Trigonal Li4Rh2ZnPb from first principles

The starting structure is that of Li2RhIn (F-43m), with In replaced by equal parts of Zn and Pb in one ordered arrangement.

Method
VASP relaxed the cell in PBEsol, with PBE PAW potentials (Li_sv, Zn, Rh_pv, Pb_d), a 520 eV cutoff, Gaussian smearing of 0.1 eV. A copy was also relaxed with the machine-learned potential MACE-MPA-0.

Computing times, on virtual CPUs of a shared server
Method | k-points | One run
PBEsol (VASP) | 11×11×11 | 3 min on 2 CPUs
LAK (VASP) | 11×11×11 | 39 min on 6 CPUs
MACE-MPA-0 | n/a | under 1 s on 1 CPU
One run is the wall time to compute the 8-atom cell from scratch, at fixed geometry with those k-points, plus any analysis of its bands, orbitals and charges, which differs between methods.

The density of states is a broadened average over interpolated bands, and can be 20% or more from the value at the Fermi level itself.

Structure
data_Li4Rh2ZnPb
_symmetry_space_group_name_H-M 'R3m'
_symmetry_Int_Tables_number 160
_cell_length_a 4.338
_cell_length_b 4.338
_cell_length_c 21.189
_cell_angle_alpha 90
_cell_angle_beta 90
_cell_angle_gamma 120
loop_
_atom_site_label
_atom_site_fract_x
_atom_site_fract_y
_atom_site_fract_z
Li1 0 0 0.2451
Li2 0 0 0.6259
Li3 0 0 0.7565
Li4 0 0 0.125
Zn1 0 0 0.8738
Rh1 0 0 0.9932
Rh2 0 0 0.5049
Pb1 0 0 0.3757

Properties
Property | Method and value
Formation energy (eV/atom) | PBEsol gives −0.266, MACE-MPA-0 gives −0.302
Volume per atom (Å³) | PBEsol gives 14.39, MACE-MPA-0 gives 15.15
Bulk modulus (GPa) | MACE-MPA-0 gives 66
Density of states at E_F (states/eV per atom) | PBEsol gives 0.32

It has no band gap in PBEsol, and the states at the Fermi level are mainly Rh d.

Stability
At 0 K, MACE-MPA-0 finds no imaginary vibration in a supercell of 32 atoms.